Computed properties of CaPbTl2Se2Br2 (R3m)

This crystal was modelled from CaTlSeBr (R3m) by making a 1 + 1 superlattice of Ca and Pb (0001) planes (on the ordered crystal's own axes).

Method
Structure relaxed by r2SCAN+rVV10 in the program VASP. Also run on that structure: the hybrid HSE06 (VASP). Relaxed separately: rev-vdW-DF2 (VASP).

Computing times, on virtual CPUs of a shared Intel Xeon server
Method | k-points | One run
r2SCAN+rVV10 (VASP) | 7×7×7 | 4.2 min on 6 CPUs
rev-vdW-DF2 (VASP) | 7×7×7 | 3.1 min on 4 CPUs
MVS (VASP) | 7×7×7 | 8.1 min on 2 CPUs
r2SCAN+rVV10 (VASP, second run) | 7×7×7 | 6.7 min on 8 CPUs
HSE06 (VASP) | 4×4×4 | 8 min on 16 CPUs
RPA@r2SCAN (VASP) | n/a | 2.5 h on 16 CPUs
One run is the wall time to compute the 8-atom cell from scratch, at fixed geometry with those k-points, plus any analysis of its bands, orbitals and charges, which differs between methods. The RPA's time for a cell covers about twenty starts of its program, on the primitive cell and several k-meshes, which count as one run.

Spin-orbit coupling is left out of the properties listed below, though the crystal holds Pb and Tl. The formation energy's elemental references include the Br2 molecule.

Structure
The crystal is trigonal (R3m). Its primitive cell in extended XYZ format, in Å:
8
Lattice="4.2867 0 0 2.1433 3.7124 0 0 -2.4749 15.9483" pbc="T T T"
Pb 4.287 0 4.598
Ca 2.143 -1.237 12.575
Se 2.143 1.237 6.28
Se 4.287 0 14.075
Br 4.287 2.475 2.68
Br 2.143 1.237 10.842
Tl 4.287 0 0.073
Tl 2.143 -1.237 8.18

Stability
The RPA's numerical error is about 5 meV per atom in a crystal with a clear gap and 15 in one without, or at times three times that, so it doesn't resolve smaller differences. In RPA@r2SCAN (VASP), at the r2SCAN+rVV10 geometry, this crystal's formation energy from the elements is −1.210 eV/atom.

Properties
Property | Method and value
Band gap (eV) | r2SCAN+rVV10 gives 1.37, HSE06 gives 1.68, rev-vdW-DF2 gives 1.10
Formation energy (eV/atom) | r2SCAN+rVV10 gives −1.256, rev-vdW-DF2 gives −1.138
Volume per atom (Å³) | r2SCAN+rVV10 gives 31.72, rev-vdW-DF2 gives 32.03
Harmonic-mean electron mass (m_e) | r2SCAN+rVV10 gives 0.529, rev-vdW-DF2 gives 0.533
Harmonic-mean hole mass (m_e) | r2SCAN+rVV10 gives 0.40, rev-vdW-DF2 gives 0.38

In r2SCAN+rVV10 the gap is indirect; the conduction edge is mainly Tl p and Pb p. The hybrid DD-PBE0 in the program VASP has no result, as it needs a permittivity, and no sound one was reached.